Relaxed structures from a DFT study of interstitial Pd in Ge (Fd-3m)

They can include metastable forms and reference structures, such as a clean host or a free molecule. Learned potentials proposed many of the starting structures, and made any amorphous part.

A periodic cell (Ge128Pd, charge +1, net moment 1 μB), relaxed in r2SCAN:
129
Lattice="11.353 -11.353 0 11.353 0 11.353 0 -11.353 11.353" pbc="T T T"
Ge 10.646 -9.22 2.129
Ge 7.808 -6.384 2.129
Ge 4.972 -3.545 2.129
Ge 2.115 -0.723 2.132
Ge 9.225 -10.64 3.546
Ge 6.387 -7.804 3.549
Ge 3.551 -4.966 3.546
Ge 12.051 -13.493 3.551
Ge 10.646 -12.056 4.965
Ge 7.805 -9.224 4.967
Ge 13.464 -9.226 4.971
Ge 4.968 -6.386 4.967
Ge 10.641 -6.385 4.963
Ge 2.134 -3.546 4.965
Ge 7.807 -3.549 4.962
Ge 4.965 -0.728 4.972
Ge 12.08 -16.319 6.382
Ge 9.226 -13.464 6.381
Ge 14.899 -13.488 6.388
Ge 6.385 -10.641 6.39
Ge 12.057 -10.645 6.388
Ge 3.551 -7.806 6.39
Ge 9.224 -7.805 6.386
Ge 6.387 -4.966 6.385
Ge 10.67 -14.874 7.78
Ge 7.8 -12.062 7.806
Ge 13.494 -12.051 7.802
Ge 4.965 -9.226 7.808
Ge 10.64 -9.225 7.806
Ge 16.352 -9.19 7.773
Ge 2.129 -6.392 7.807
Ge 7.804 -6.386 7.803
Ge 13.461 -6.391 7.805
Ge 4.966 -3.551 7.807
Ge 10.644 -3.548 7.798
Ge 7.801 -0.731 7.805
Ge 12.069 -19.159 9.237
Ge 9.281 -16.263 9.238
Ge 14.899 -16.325 9.223
Ge 6.386 -13.476 9.236
Ge 12.076 -13.468 9.221
Ge 17.737 -13.485 9.226
Ge 3.546 -10.646 9.225
Ge 9.219 -10.646 9.223
Ge 14.925 -10.617 9.196
Ge 6.384 -7.807 9.222
Ge 12.058 -7.807 9.226
Ge 9.225 -4.965 9.219
Ge 10.652 -17.736 10.647
Ge 7.808 -14.892 10.647
Ge 13.485 -14.898 10.64
Ge 4.962 -12.061 10.646
Ge 10.646 -12.059 10.64
Ge 16.325 -12.045 10.628
Ge 2.13 -9.23 10.646
Ge 7.799 -9.227 10.641
Ge 13.498 -9.218 10.63
Ge 4.964 -6.393 10.642
Ge 10.645 -6.385 10.635
Ge 7.806 -3.546 10.636
Ge 19.157 -9.228 10.666
Ge 16.316 -6.388 10.666
Ge 13.463 -3.551 10.662
Ge 10.64 -0.729 10.663
Ge 17.741 -16.316 12.04
Ge 14.905 -13.462 12.042
Ge 12.081 -10.639 12.044
Ge 9.228 -7.802 12.039
Ge 12.059 -21.999 12.065
Ge 9.228 -19.152 12.064
Ge 14.893 -19.162 12.058
Ge 6.392 -16.317 12.064
Ge 12.061 -16.314 12.059
Ge 3.545 -13.485 12.065
Ge 9.23 -13.483 12.059
Ge 20.572 -13.499 12.077
Ge 6.384 -10.651 12.058
Ge 17.739 -10.645 12.07
Ge 14.899 -7.806 12.071
Ge 12.046 -4.973 12.076
Ge 13.476 -17.738 13.468
Ge 10.646 -14.898 13.48
Ge 16.347 -14.868 13.453
Ge 7.806 -12.068 13.469
Ge 13.489 -12.056 13.479
Ge 19.161 -12.059 13.48
Ge 4.911 -9.28 13.467
Ge 10.676 -9.197 13.453
Ge 16.32 -9.225 13.486
Ge 7.799 -6.392 13.452
Ge 13.485 -6.384 13.48
Ge 10.619 -3.574 13.51
Ge 17.701 -19.195 14.781
Ge 14.879 -16.263 14.826
Ge 9.281 -10.664 14.827
Ge 14.875 -22.023 14.925
Ge 12.063 -19.152 14.899
Ge 20.545 -16.354 14.933
Ge 9.227 -16.318 14.897
Ge 6.391 -13.481 14.899
Ge 12.066 -13.478 14.893
Ge 17.744 -13.46 14.901
Ge 14.901 -10.643 14.907
Ge 12.084 -7.8 14.901
Ge 16.196 -17.681 16.287
Ge 13.481 -14.894 16.319
Ge 19.15 -14.873 16.328
Ge 10.65 -12.062 16.318
Ge 16.318 -12.06 16.328
Ge 7.862 -9.348 16.289
Ge 13.485 -9.225 16.328
Ge 10.671 -6.396 16.329
Pd 18.444 -18.452 17.035
Ge 17.747 -22.024 17.731
Ge 14.873 -19.149 17.729
Ge 12.061 -16.318 17.731
Ge 9.227 -13.484 17.731
Ge 14.895 -13.481 17.74
Ge 12.063 -10.649 17.739
Ge 20.7 -19.216 17.771
Ge 17.682 -16.197 17.77
Ge 16.264 -14.881 19.231
Ge 13.478 -12.065 19.165
Ge 10.664 -9.281 19.232
Ge 19.197 -17.702 19.279
Ge 20.551 -22.029 20.605
Ge 17.745 -19.152 20.608
Ge 14.868 -16.347 20.605
Ge 12.056 -13.488 20.579

A periodic cell (Ge128Pd), relaxed in r2SCAN:
129
Lattice="11.353 -11.353 0 11.353 0 11.353 0 -11.353 11.353" pbc="T T T"
Ge 10.642 -9.234 2.129
Ge 7.809 -6.391 2.126
Ge 4.97 -3.557 2.126
Ge 2.131 -0.718 2.127
Ge 12.063 -13.489 3.544
Ge 9.227 -10.65 3.544
Ge 6.391 -7.815 3.537
Ge 3.549 -4.974 3.543
Ge 10.644 -12.071 4.964
Ge 7.807 -9.231 4.963
Ge 13.477 -9.233 4.968
Ge 4.973 -6.396 4.956
Ge 10.628 -6.382 4.981
Ge 2.131 -3.554 4.963
Ge 7.796 -3.554 4.969
Ge 4.965 -0.713 4.966
Ge 12.064 -16.321 6.383
Ge 9.225 -13.484 6.385
Ge 14.897 -13.484 6.383
Ge 12.06 -10.65 6.382
Ge 6.386 -10.636 6.395
Ge 3.555 -7.807 6.38
Ge 9.214 -7.81 6.392
Ge 6.383 -4.976 6.38
Ge 10.643 -14.901 7.8
Ge 7.805 -12.066 7.805
Ge 13.477 -12.065 7.801
Ge 4.968 -9.219 7.814
Ge 10.643 -9.229 7.803
Ge 16.328 -9.232 7.799
Ge 2.137 -6.391 7.792
Ge 7.797 -6.39 7.811
Ge 13.487 -6.391 7.798
Ge 4.967 -3.557 7.793
Ge 10.642 -3.552 7.808
Ge 7.828 -0.72 7.779
Ge 12.083 -19.194 9.189
Ge 9.215 -16.321 9.206
Ge 14.899 -16.32 9.208
Ge 6.389 -13.493 9.218
Ge 12.031 -13.455 9.215
Ge 17.771 -13.504 9.19
Ge 3.551 -10.651 9.222
Ge 9.216 -10.638 9.223
Ge 14.899 -10.639 9.206
Ge 6.372 -7.792 9.239
Ge 12.069 -7.811 9.215
Ge 9.229 -4.975 9.22
Ge 10.604 -17.815 10.567
Ge 7.808 -14.906 10.643
Ge 13.461 -14.887 10.563
Ge 4.971 -12.076 10.638
Ge 16.39 -12.029 10.57
Ge 2.136 -9.24 10.642
Ge 7.8 -9.22 10.644
Ge 13.483 -9.229 10.639
Ge 19.162 -9.232 10.635
Ge 10.653 -6.393 10.637
Ge 16.325 -6.392 10.638
Ge 7.818 -3.558 10.64
Ge 13.486 -3.553 10.638
Ge 10.645 -0.712 10.64
Ge 10.629 -12.051 10.653
Ge 4.95 -6.373 10.66
Ge 11.938 -16.397 11.996
Ge 14.971 -13.367 11.996
Ge 12.064 -22.003 12.062
Ge 9.217 -19.176 12.059
Ge 14.897 -19.174 12.064
Ge 6.389 -16.327 12.058
Ge 17.751 -16.318 12.062
Ge 3.55 -13.489 12.06
Ge 9.211 -13.477 12.063
Ge 20.581 -13.485 12.058
Ge 6.384 -10.651 12.055
Ge 12.057 -10.633 12.061
Ge 17.753 -10.64 12.059
Ge 9.23 -7.805 12.056
Ge 14.904 -7.809 12.054
Ge 12.067 -4.971 12.056
Pd 13.932 -15.366 13.011
Ge 13.457 -17.822 13.499
Ge 10.613 -14.929 13.458
Ge 16.398 -14.878 13.498
Ge 7.796 -12.065 13.48
Ge 19.166 -12.064 13.48
Ge 13.508 -12.035 13.457
Ge 4.968 -9.239 13.473
Ge 10.644 -9.219 13.479
Ge 16.32 -9.23 13.475
Ge 7.817 -6.388 13.473
Ge 13.485 -6.392 13.475
Ge 10.646 -3.553 13.476
Ge 12.111 -13.532 14.849
Ge 14.898 -22 14.899
Ge 12.03 -19.173 14.929
Ge 17.771 -19.192 14.877
Ge 9.21 -16.321 14.907
Ge 20.579 -16.319 14.899
Ge 6.38 -13.486 14.9
Ge 17.751 -13.45 14.928
Ge 9.245 -10.666 14.889
Ge 14.899 -10.631 14.905
Ge 12.065 -7.803 14.898
Ge 14.968 -16.385 15.012
Ge 13.506 -14.927 16.347
Ge 19.164 -14.898 16.32
Ge 10.682 -12.103 16.278
Ge 16.313 -12.048 16.333
Ge 7.829 -9.25 16.31
Ge 13.486 -9.218 16.321
Ge 10.646 -6.387 16.318
Ge 16.39 -17.811 16.351
Ge 17.747 -22.003 17.73
Ge 14.902 -19.176 17.74
Ge 20.582 -19.167 17.73
Ge 12.056 -16.322 17.748
Ge 17.754 -16.322 17.74
Ge 9.245 -13.492 17.713
Ge 14.9 -13.477 17.747
Ge 12.07 -10.666 17.712
Ge 10.651 -9.25 19.131
Ge 19.162 -17.749 19.151
Ge 16.322 -14.908 19.152
Ge 13.484 -12.063 19.16
Ge 20.582 -22.003 20.565
Ge 17.742 -19.164 20.571
Ge 14.905 -16.326 20.571
Ge 12.064 -13.484 20.575

A periodic cell (Ge54Pd, charge +2), relaxed in r2SCAN with forces of up to 0.27 eV/Å left:
55
Lattice="8.5147 -8.5147 0 8.5147 0 8.5147 0 -8.5147 8.5147" pbc="T T T"
Ge 7.817 -6.426 2.144
Ge 2.142 -0.733 2.145
Ge 4.958 -3.604 2.169
Ge 9.239 -10.669 3.545
Ge 6.394 -7.84 3.545
Ge 3.54 -5.021 3.562
Ge 7.815 -9.255 4.966
Ge 4.974 -6.43 4.979
Ge 10.661 -6.412 4.977
Ge 2.144 -3.569 4.974
Ge 7.863 -3.621 4.987
Ge 4.964 -0.687 4.988
Ge 9.243 -13.5 6.379
Ge 6.397 -10.672 6.376
Ge 12.088 -10.665 6.368
Ge 3.551 -7.843 6.38
Ge 9.239 -7.834 6.366
Ge 6.393 -4.998 6.37
Ge 7.813 -12.091 7.798
Ge 4.977 -9.259 7.799
Ge 10.659 -9.252 7.785
Ge 2.145 -6.41 7.799
Ge 7.819 -6.418 7.786
Ge 4.983 -3.574 7.794
Ge 13.433 -6.373 7.94
Ge 7.82 -0.749 7.879
Ge 10.722 -3.667 7.953
Ge 9.25 -16.338 9.211
Ge 6.424 -13.488 9.249
Ge 12.08 -13.504 9.199
Ge 9.252 -10.682 9.184
Ge 14.899 -10.685 9.222
Ge 6.386 -7.818 9.185
Ge 3.589 -10.653 9.253
Ge 12.035 -7.871 9.261
Ge 9.204 -5.049 9.265
Ge 10.666 -12.089 10.621
Ge 7.811 -9.261 10.572
Ge 4.986 -6.399 10.622
Ge 13.489 -9.268 10.668
Ge 10.622 -6.46 10.707
Ge 7.817 -3.572 10.659
Ge 12.08 -16.322 12.025
Ge 9.262 -13.518 12.02
Ge 14.896 -13.492 12.044
Ge 6.402 -10.673 12.001
Ge 12.072 -10.693 12.053
Ge 9.176 -7.889 12.09
Ge 13.489 -12.093 13.497
Ge 10.664 -9.308 13.519
Ge 7.786 -6.372 13.499
Pd 7.706 -9.414 13.814
Ge 12.081 -13.522 14.901
Ge 14.826 -16.216 14.958
Ge 9.366 -10.815 14.983

A periodic cell (Ge128Pd), relaxed in r2SCAN with forces of up to 0.12 eV/Å left:
129
Lattice="11.353 -11.353 0 11.353 0 11.353 0 -11.353 11.353" pbc="T T T"
Ge 10.641 -9.221 2.127
Ge 7.801 -6.38 2.13
Ge 4.963 -3.541 2.131
Ge 2.127 -0.711 2.128
Ge 12.062 -13.489 3.547
Ge 9.225 -10.639 3.553
Ge 6.385 -7.8 3.557
Ge 3.547 -4.947 3.572
Ge 10.644 -12.071 4.95
Ge 13.49 -9.224 4.949
Ge 7.793 -9.226 4.962
Ge 4.964 -6.381 4.975
Ge 10.647 -6.372 4.961
Ge 2.129 -3.529 4.985
Ge 7.804 -3.541 4.974
Ge 4.951 -0.708 4.982
Ge 12.066 -16.328 6.385
Ge 9.233 -13.495 6.374
Ge 14.864 -13.441 6.425
Ge 6.381 -10.653 6.382
Ge 12.035 -10.616 6.352
Ge 3.548 -7.814 6.388
Ge 9.154 -7.732 6.354
Ge 6.364 -4.942 6.396
Ge 10.572 -9.158 7.687
Ge 10.645 -14.916 7.792
Ge 7.796 -12.09 7.774
Ge 4.97 -9.231 7.802
Ge 16.337 -9.222 7.792
Ge 2.131 -6.393 7.801
Ge 7.773 -6.351 7.827
Ge 13.506 -6.375 7.775
Ge 4.945 -3.524 7.809
Ge 10.649 -3.547 7.802
Ge 7.81 -0.708 7.801
Ge 13.434 -12.009 7.852
Ge 12.062 -19.161 9.226
Ge 9.226 -16.317 9.229
Ge 14.903 -16.328 9.223
Ge 6.383 -13.486 9.217
Ge 12.039 -13.519 9.248
Ge 17.746 -13.483 9.224
Ge 9.162 -10.67 9.214
Ge 3.549 -10.649 9.226
Ge 6.377 -7.809 9.232
Ge 12.088 -7.741 9.216
Ge 9.228 -4.956 9.234
Ge 14.943 -10.616 9.252
Pd 11.687 -10.253 9.601
Ge 10.643 -17.74 10.642
Ge 7.792 -14.905 10.639
Ge 13.489 -14.92 10.641
Ge 4.97 -12.067 10.639
Ge 16.341 -12.068 10.643
Ge 2.128 -9.229 10.639
Ge 7.798 -9.228 10.638
Ge 19.161 -9.219 10.641
Ge 4.962 -6.391 10.642
Ge 10.648 -6.378 10.639
Ge 16.325 -6.37 10.639
Ge 7.811 -3.541 10.643
Ge 13.485 -3.549 10.639
Ge 10.647 -0.707 10.64
Ge 10.572 -12.18 10.704
Ge 13.608 -9.147 10.707
Ge 14.918 -13.499 12.05
Ge 12.062 -21.996 12.068
Ge 9.221 -19.153 12.068
Ge 14.894 -19.161 12.066
Ge 6.383 -16.315 12.068
Ge 12.059 -16.321 12.067
Ge 17.75 -16.33 12.055
Ge 3.546 -13.48 12.063
Ge 9.156 -13.524 12.136
Ge 20.578 -13.472 12.068
Ge 12.082 -10.66 12.117
Ge 6.378 -10.637 12.063
Ge 17.742 -10.635 12.066
Ge 9.237 -7.818 12.051
Ge 14.945 -7.73 12.141
Ge 12.055 -4.957 12.063
Ge 13.476 -17.74 13.48
Ge 10.646 -14.908 13.497
Ge 16.332 -14.913 13.472
Ge 13.511 -12.091 13.477
Ge 19.158 -12.052 13.482
Ge 7.778 -12.044 13.509
Ge 4.963 -9.225 13.478
Ge 10.651 -9.228 13.482
Ge 16.33 -9.223 13.498
Ge 7.817 -6.399 13.467
Ge 13.463 -6.352 13.512
Ge 10.641 -3.543 13.477
Ge 14.905 -21.998 14.898
Ge 12.059 -19.158 14.904
Ge 17.745 -19.163 14.895
Ge 9.22 -16.318 14.909
Ge 14.906 -16.325 14.896
Ge 20.581 -16.328 14.894
Ge 6.371 -13.479 14.922
Ge 12.073 -13.482 14.902
Ge 17.745 -13.488 14.895
Ge 14.904 -10.652 14.901
Ge 9.23 -10.635 14.909
Ge 12.057 -7.809 14.909
Ge 16.327 -17.743 16.31
Ge 13.489 -14.903 16.311
Ge 19.162 -14.91 16.309
Ge 10.651 -12.062 16.313
Ge 16.324 -12.069 16.309
Ge 7.809 -9.222 16.319
Ge 13.485 -9.229 16.313
Ge 10.645 -6.387 16.319
Ge 17.746 -21.996 17.736
Ge 14.911 -19.167 17.729
Ge 20.578 -19.156 17.744
Ge 12.07 -16.312 17.735
Ge 17.744 -16.326 17.737
Ge 9.233 -13.477 17.742
Ge 14.906 -13.486 17.736
Ge 12.068 -10.646 17.739
Ge 19.161 -17.737 19.162
Ge 16.323 -14.905 19.151
Ge 13.487 -12.066 19.153
Ge 10.647 -9.226 19.153
Ge 20.58 -21.995 20.578
Ge 17.739 -19.155 20.581
Ge 14.904 -16.316 20.571
Ge 12.067 -13.481 20.579

A periodic cell (Ge54Pd), relaxed in r2SCAN with forces of up to 0.28 eV/Å left:
55
Lattice="8.5147 -8.5147 0 8.5147 0 8.5147 0 -8.5147 8.5147" pbc="T T T"
Ge 7.768 -6.382 2.137
Ge 4.975 -3.556 2.094
Ge 2.131 -0.714 2.111
Ge 9.153 -10.59 3.496
Ge 3.512 -4.955 3.482
Ge 6.334 -7.77 3.579
Ge 2.051 -3.501 4.811
Ge 10.643 -6.399 4.944
Ge 7.816 -3.561 4.934
Ge 4.98 -0.725 4.925
Ge 7.764 -9.206 4.962
Ge 4.908 -6.346 4.992
Ge 9.172 -13.519 6.353
Ge 6.38 -10.673 6.371
Ge 12.076 -10.627 6.35
Ge 3.514 -7.868 6.401
Ge 9.233 -7.823 6.372
Ge 6.428 -4.954 6.399
Pd 3.242 -4.686 6.633
Ge 7.809 -12.085 7.77
Ge 4.97 -9.258 7.782
Ge 10.648 -9.251 7.769
Ge 2.058 -6.502 7.839
Ge 7.818 -6.411 7.78
Ge 13.483 -6.398 7.781
Ge 10.641 -3.559 7.783
Ge 5.069 -3.493 7.845
Ge 7.799 -0.712 7.771
Ge 6.387 -13.485 9.2
Ge 12.076 -13.511 9.244
Ge 3.544 -10.657 9.213
Ge 9.236 -10.675 9.193
Ge 6.396 -7.835 9.199
Ge 12.057 -7.826 9.192
Ge 9.223 -4.983 9.206
Ge 9.16 -16.358 9.27
Ge 14.932 -10.588 9.267
Ge 10.65 -12.087 10.612
Ge 7.821 -9.256 10.602
Ge 4.984 -6.424 10.614
Ge 10.64 -6.413 10.599
Ge 7.796 -3.568 10.618
Ge 13.462 -9.205 10.65
Ge 9.233 -13.49 12.045
Ge 14.892 -13.506 12.041
Ge 6.398 -10.66 12.037
Ge 12.055 -10.669 12.043
Ge 9.228 -7.83 12.03
Ge 12.07 -16.328 12.05
Ge 10.638 -9.251 13.444
Ge 7.798 -6.422 13.43
Ge 13.477 -12.084 13.452
Ge 14.893 -16.329 14.87
Ge 12.061 -13.495 14.888
Ge 9.223 -10.656 14.883

A periodic cell (Ge54Pd), relaxed in r2SCAN with forces of up to 0.13 eV/Å left:
55
Lattice="8.5147 -8.5147 0 8.5147 0 8.5147 0 -8.5147 8.5147" pbc="T T T"
Pd 5.002 -6.396 1.989
Ge 7.822 -6.351 2.112
Ge 4.986 -3.502 2.106
Ge 2.126 -0.689 2.12
Ge 9.228 -10.638 3.531
Ge 6.412 -7.828 3.588
Ge 3.53 -4.944 3.563
Ge 7.822 -9.234 4.962
Ge 4.97 -6.378 4.986
Ge 10.647 -6.367 4.963
Ge 2.121 -3.536 4.952
Ge 7.802 -3.531 4.967
Ge 4.967 -0.687 4.965
Ge 9.234 -13.481 6.368
Ge 6.371 -10.619 6.372
Ge 12.067 -10.646 6.369
Ge 3.538 -7.796 6.392
Ge 9.209 -7.782 6.371
Ge 6.386 -4.949 6.395
Ge 7.855 -11.998 7.732
Ge 10.585 -9.266 7.736
Ge 4.959 -9.21 7.798
Ge 2.123 -6.375 7.799
Ge 7.798 -6.375 7.798
Ge 13.475 -6.372 7.802
Ge 4.962 -3.536 7.8
Ge 10.637 -3.533 7.801
Ge 7.802 -0.697 7.801
Ge 9.218 -16.305 9.224
Ge 12.056 -13.469 9.225
Ge 6.466 -13.377 9.163
Ge 3.541 -10.624 9.223
Ge 9.219 -10.632 9.24
Ge 14.898 -10.633 9.223
Ge 11.971 -7.878 9.164
Ge 6.381 -7.795 9.226
Ge 9.215 -4.953 9.219
Ge 10.639 -12.055 10.644
Ge 7.797 -9.21 10.643
Ge 13.457 -9.242 10.625
Ge 4.962 -6.374 10.636
Ge 10.611 -6.396 10.617
Ge 7.796 -3.541 10.635
Ge 12.059 -16.305 12.067
Ge 9.223 -13.462 12.078
Ge 14.896 -13.472 12.067
Ge 6.387 -10.622 12.079
Ge 12.05 -10.639 12.075
Ge 9.214 -7.8 12.074
Ge 13.471 -12.059 13.477
Ge 10.634 -9.216 13.481
Ge 7.793 -6.383 13.478
Ge 14.896 -16.306 14.917
Ge 12.056 -13.466 14.915
Ge 9.219 -10.631 14.909

A periodic cell (Ge54Pd, charge +2), relaxed in HSE06:
55
Lattice="8.5147 -8.5147 0 8.5147 0 8.5147 0 -8.5147 8.5147" pbc="T T T"
Ge 7.791 -6.384 2.129
Ge 4.962 -3.553 2.126
Ge 2.129 -0.726 2.131
Ge 6.385 -7.791 3.548
Ge 9.238 -10.648 3.55
Ge 3.552 -4.964 3.554
Ge 7.842 -9.188 4.943
Ge 10.687 -6.342 4.923
Ge 4.96 -6.386 4.967
Ge 2.13 -3.557 4.968
Ge 7.78 -3.548 4.959
Ge 4.966 -0.736 4.96
Ge 9.267 -7.763 6.342
Ge 9.236 -13.475 6.397
Ge 6.437 -10.595 6.363
Ge 12.058 -10.646 6.37
Ge 3.557 -7.794 6.397
Ge 6.384 -4.971 6.368
Ge 7.793 -12.071 7.797
Ge 4.956 -9.238 7.796
Ge 10.683 -9.177 7.771
Ge 2.077 -6.436 7.831
Ge 13.485 -6.387 7.824
Ge 7.852 -6.348 7.77
Ge 4.967 -3.549 7.779
Ge 10.644 -3.547 7.826
Ge 7.762 -0.754 7.851
Ge 12.045 -13.501 9.111
Ge 9.208 -10.582 9.116
Ge 6.448 -7.823 9.114
Ge 6.384 -13.475 9.226
Ge 3.554 -10.646 9.227
Ge 12.063 -7.782 9.234
Ge 9.248 -4.97 9.235
Ge 9.187 -16.358 9.251
Ge 14.857 -10.69 9.271
Ge 13.477 -9.192 10.65
Ge 10.504 -11.977 10.657
Ge 7.807 -9.222 10.652
Ge 5.046 -6.525 10.653
Ge 10.648 -6.385 10.664
Ge 7.839 -3.557 10.651
Pd 12.77 -12.773 11.357
Ge 6.381 -10.648 12.045
Ge 12.067 -16.355 12.059
Ge 15.038 -13.571 12.051
Ge 9.189 -13.475 12.057
Ge 11.981 -10.506 12.055
Ge 9.222 -7.81 12.057
Ge 13.5 -12.047 13.6
Ge 10.581 -9.209 13.594
Ge 7.821 -6.45 13.593
Ge 14.86 -16.37 14.938
Ge 12.061 -13.483 14.93
Ge 9.177 -10.685 14.938

A periodic cell (Ge54Pd, charge +1, net moment 1 μB), relaxed in HSE06:
55
Lattice="8.5147 -8.5147 0 8.5147 0 8.5147 0 -8.5147 8.5147" pbc="T T T"
Ge 7.792 -6.384 2.127
Ge 4.964 -3.552 2.124
Ge 2.13 -0.724 2.13
Ge 6.384 -7.793 3.55
Ge 9.236 -10.648 3.552
Ge 3.55 -4.966 3.556
Ge 7.845 -9.185 4.943
Ge 10.697 -6.331 4.914
Ge 4.957 -6.391 4.967
Ge 2.125 -3.56 4.968
Ge 7.784 -3.551 4.954
Ge 4.962 -0.731 4.956
Ge 9.275 -7.753 6.341
Ge 9.222 -13.486 6.396
Ge 6.45 -10.58 6.391
Ge 12.061 -10.649 6.375
Ge 3.546 -7.809 6.394
Ge 6.381 -4.967 6.373
Ge 7.807 -12.061 7.798
Ge 4.967 -9.223 7.8
Ge 10.681 -9.177 7.765
Ge 2.063 -6.452 7.803
Ge 13.482 -6.384 7.819
Ge 7.852 -6.348 7.766
Ge 4.952 -3.563 7.783
Ge 10.647 -3.55 7.821
Ge 7.753 -0.764 7.852
Ge 12.016 -13.527 9.112
Ge 9.217 -10.576 9.139
Ge 6.452 -7.811 9.14
Ge 6.389 -13.472 9.226
Ge 3.557 -10.641 9.227
Ge 12.066 -7.786 9.239
Ge 9.244 -4.966 9.24
Ge 9.183 -16.362 9.251
Ge 14.847 -10.701 9.28
Ge 10.523 -12 10.613
Ge 7.809 -9.219 10.64
Ge 5.027 -6.505 10.616
Ge 13.468 -9.202 10.657
Ge 10.644 -6.388 10.66
Ge 7.829 -3.565 10.661
Pd 12.77 -12.775 11.357
Ge 9.2 -13.467 12.048
Ge 6.384 -10.644 12.048
Ge 12.075 -16.345 12.051
Ge 15.019 -13.547 12.095
Ge 12.001 -10.528 12.092
Ge 9.22 -7.813 12.069
Ge 13.528 -12.02 13.597
Ge 10.577 -9.222 13.568
Ge 7.812 -6.456 13.569
Ge 14.862 -16.37 14.944
Ge 12.076 -13.469 14.926
Ge 9.177 -10.684 14.943

A periodic cell (Ge54Pd), relaxed in HSE06:
55
Lattice="8.5147 -8.5147 0 8.5147 0 8.5147 0 -8.5147 8.5147" pbc="T T T"
Ge 7.813 -6.42 2.129
Ge 4.979 -3.572 2.143
Ge 2.099 -0.816 2.055
Ge 9.236 -10.683 3.563
Ge 6.395 -7.832 3.56
Ge 3.552 -4.986 3.567
Ge 10.607 -6.455 4.945
Ge 7.813 -9.256 4.966
Ge 4.972 -6.41 4.97
Ge 2.138 -3.569 4.988
Ge 7.803 -3.585 4.967
Ge 4.946 -0.804 4.999
Ge 9.241 -13.47 6.441
Ge 6.395 -10.655 6.41
Ge 12.042 -10.673 6.442
Ge 3.554 -7.82 6.406
Ge 9.213 -7.838 6.411
Ge 6.385 -4.993 6.405
Ge 10.711 -3.641 7.746
Ge 7.805 -12.065 7.837
Ge 4.976 -9.239 7.809
Ge 10.632 -9.24 7.836
Ge 2.138 -6.4 7.82
Ge 7.796 -6.421 7.811
Ge 13.531 -6.445 7.846
Ge 4.963 -3.58 7.82
Ge 7.882 -0.811 7.82
Ge 9.232 -16.349 9.224
Ge 3.571 -10.713 9.193
Ge 14.906 -10.671 9.228
Ge 6.372 -7.817 9.241
Ge 9.267 -5.01 9.195
Ge 6.395 -13.501 9.255
Ge 12.035 -13.471 9.252
Ge 9.203 -10.635 9.274
Ge 12.069 -7.827 9.252
Ge 13.494 -9.249 10.646
Ge 4.934 -6.396 10.595
Ge 7.878 -3.548 10.575
Ge 10.625 -12.063 10.673
Ge 7.782 -9.218 10.684
Ge 10.652 -6.411 10.654
Ge 11.935 -16.44 12.021
Ge 14.978 -13.386 12.018
Ge 9.216 -13.513 12.076
Ge 6.382 -10.674 12.092
Ge 12.069 -10.651 12.08
Ge 9.236 -7.81 12.09
Pd 13.922 -15.383 13.028
Ge 13.518 -12.051 13.467
Ge 10.655 -9.235 13.485
Ge 7.881 -6.364 13.504
Ge 12.137 -13.585 14.846
Ge 9.278 -10.718 14.883
Ge 14.987 -16.398 15.025

A periodic cell (Ge54Pd, charge +4), relaxed in HSE06:
55
Lattice="8.5147 -8.5147 0 8.5147 0 8.5147 0 -8.5147 8.5147" pbc="T T T"
Ge 7.82 -6.403 2.141
Ge 4.957 -3.549 2.126
Ge 2.039 -0.778 2.105
Ge 6.386 -7.788 3.54
Ge 3.567 -4.969 3.538
Ge 9.186 -10.678 3.559
Ge 7.802 -9.216 4.948
Ge 2.142 -3.563 4.942
Ge 4.931 -0.851 4.914
Ge 4.977 -6.383 4.957
Ge 10.526 -6.377 4.984
Ge 7.816 -3.551 4.985
Ge 9.257 -13.461 6.381
Ge 12.033 -10.679 6.38
Ge 6.402 -10.602 6.384
Ge 3.561 -7.787 6.367
Ge 9.19 -7.827 6.389
Ge 6.383 -4.967 6.357
Ge 7.862 -12.009 7.771
Ge 4.974 -9.198 7.787
Ge 10.679 -9.198 7.783
Ge 2.155 -6.381 7.785
Ge 7.8 -6.374 7.781
Ge 4.981 -3.558 7.779
Ge 10.555 -3.52 7.877
Ge 7.81 -0.766 7.86
Ge 13.45 -6.33 7.957
Ge 9.235 -16.274 9.189
Ge 12.066 -13.464 9.182
Ge 6.493 -13.404 9.214
Ge 14.858 -10.663 9.228
Ge 3.589 -10.62 9.203
Ge 9.263 -10.61 9.205
Ge 6.402 -7.798 9.181
Ge 9.191 -5.003 9.239
Ge 12.047 -7.817 9.254
Ge 10.702 -12.027 10.618
Ge 7.856 -9.168 10.607
Ge 5.002 -6.358 10.576
Ge 7.781 -3.566 10.647
Ge 13.501 -9.214 10.658
Ge 10.658 -6.369 10.655
Ge 12.091 -16.341 11.877
Ge 9.248 -13.412 11.996
Ge 6.489 -10.637 11.982
Ge 14.871 -13.496 12.07
Ge 12.069 -10.61 12.055
Ge 9.258 -7.795 12.053
Ge 7.879 -6.334 13.448
Ge 13.53 -11.993 13.466
Ge 10.67 -9.202 13.481
Pd 12.856 -15.547 14.133
Ge 15.078 -16.316 14.856
Ge 12.095 -13.304 14.922
Ge 9.238 -10.62 14.855
